Orthorhombic Ta3TiW2N6 from first principles

Ta3TiW2N6 was derived from Ta3VW2N6 (Pmm2; itself made from TaN by substitution) by replacing V by Ti.

r2SCAN: meta-GGA DFT (VASP), gave the structure
PET-OMat-S: machine-learned potential, relaxed for itself

Computing times, on virtual CPUs of a shared AMD EPYC server
Method | k-points | One run
r2SCAN (VASP) | 12×4×7 | not given
r2SCAN (GPAW) | 12×4×7 | 13 min on 8 CPUs
PET-OMat-S | n/a | under 1 s on 1 CPU
One run is the wall time to compute the 12-atom cell from scratch, at fixed geometry with those k-points, plus any analysis of its bands, orbitals and charges, which differs between methods.

The density of states is a broadened average over interpolated bands, and can be 20% or more from the value at the Fermi level itself.

Method | Formation energy (eV/atom) | Volume per atom (Å³) | Bulk modulus (GPa) | Density of states within 0.4 eV of E_F (states/eV per atom)
r2SCAN | −1.109 | 10.43 | n/a | 0.20
PET-OMat-S | −1.000 | 10.57 | 334 | n/a

It has no band gap in r2SCAN, and the states at the Fermi level are mainly W d and Ta d.

At 0 K, PET-OMat-S finds no imaginary vibration in a supercell of 48 atoms.

The crystal is orthorhombic (Pmm2). Its primitive cell in POSCAR format:
Ta3TiW2N6
1.0
2.9123 0 0
0 8.5451 0
0 0 5.0301
N Ti Ta W
6 1 3 2
Direct
0.5 0 0.8317
0.5 0.3306 0.8316
0.5 0.6694 0.8316
0 0 0.3343
0 0.3294 0.3348
0 0.6706 0.3348
0 0.5 0.9977
0 0.1694 0.9998
0 0.8306 0.9998
0.5 0.5 0.503
0.5 0.1667 0.5005
0.5 0.8333 0.5005